Relaxed structures: SrCuAsF

In SrCuAsF, every Sr atom was replaced by Ca or Ba. Each began in the structure of SrCuAsF, and the atoms and the lattice relaxed within its symmetry.

SrCuAsF (P4/nmm), relaxed in PBEsol:
{"group": "P4/nmm", "origin": 2, "cell": {"a": 4.077, "c": 8.481}, "sites": [["As", "2c", 0.25, 0.25, 0.1525], ["Cu", "2a", 0.25, 0.75, 0], ["F", "2b", 0.25, 0.75, 0.5], ["Sr", "2c", 0.25, 0.25, 0.6638]]}

SrCuAsF (P4/nmm), relaxed in r2SCAN+D3(BJ)-ATM:
{"group": "P4/nmm", "origin": 2, "cell": {"a": 4.084, "c": 8.57}, "sites": [["As", "2c", 0.25, 0.25, 0.1519], ["Cu", "2a", 0.25, 0.75, 0], ["F", "2b", 0.25, 0.75, 0.5], ["Sr", "2c", 0.25, 0.25, 0.663]]}

CaCuAsF (P4/nmm), relaxed in PBEsol:
{"group": "P4/nmm", "origin": 2, "cell": {"a": 3.772, "c": 8.975}, "sites": [["As", "2c", 0.25, 0.25, 0.1715], ["Ca", "2c", 0.25, 0.25, 0.6478], ["Cu", "2a", 0.25, 0.75, 0], ["F", "2b", 0.25, 0.75, 0.5]]}

CaCuAsF (P4/nmm), relaxed in r2SCAN+D3(BJ)-ATM:
{"group": "P4/nmm", "origin": 2, "cell": {"a": 3.782, "c": 9.002}, "sites": [["As", "2c", 0.25, 0.25, 0.1711], ["Ca", "2c", 0.25, 0.25, 0.6476], ["Cu", "2a", 0.25, 0.75, 0], ["F", "2b", 0.25, 0.75, 0.5]]}

BaCuAsF (P4/nmm), relaxed in PBEsol:
{"group": "P4/nmm", "origin": 2, "cell": {"a": 4.214, "c": 8.872}, "sites": [["As", "2c", 0.25, 0.25, 0.1363], ["Ba", "2c", 0.25, 0.25, 0.6737], ["Cu", "2a", 0.25, 0.75, 0], ["F", "2b", 0.25, 0.75, 0.5]]}

BaCuAsF (P4/nmm), relaxed in r2SCAN+D3(BJ)-ATM:
{"group": "P4/nmm", "origin": 2, "cell": {"a": 4.235, "c": 8.98}, "sites": [["As", "2c", 0.25, 0.25, 0.1351], ["Ba", "2c", 0.25, 0.25, 0.6731], ["Cu", "2a", 0.25, 0.75, 0], ["F", "2b", 0.25, 0.75, 0.5]]}

CaCuAsF (P4/nmm), held on the lattice of SrCuAsF, relaxed in r2SCAN:
{"group": "P4/nmm", "origin": 2, "cell": {"a": 4.1, "c": 8.626}, "sites": [["As", "2c", 0.25, 0.25, 0.1577], ["Ca", "2c", 0.25, 0.25, 0.6486], ["Cu", "2a", 0.25, 0.75, 0], ["F", "2b", 0.25, 0.75, 0.5]]}

CaCuAsF (P4/nmm), held on the lattice of SrCuAsF, relaxed in PBEsol:
{"group": "P4/nmm", "origin": 2, "cell": {"a": 4.077, "c": 8.481}, "sites": [["As", "2c", 0.25, 0.25, 0.1588], ["Ca", "2c", 0.25, 0.25, 0.6504], ["Cu", "2a", 0.25, 0.75, 0], ["F", "2b", 0.25, 0.75, 0.5]]}

CaCuAsF (P4/nmm), held on the lattice of SrCuAsF, relaxed in r2SCAN+D3(BJ)-ATM:
{"group": "P4/nmm", "origin": 2, "cell": {"a": 4.085, "c": 8.569}, "sites": [["As", "2c", 0.25, 0.25, 0.1589], ["Ca", "2c", 0.25, 0.25, 0.6491], ["Cu", "2a", 0.25, 0.75, 0], ["F", "2b", 0.25, 0.75, 0.5]]}
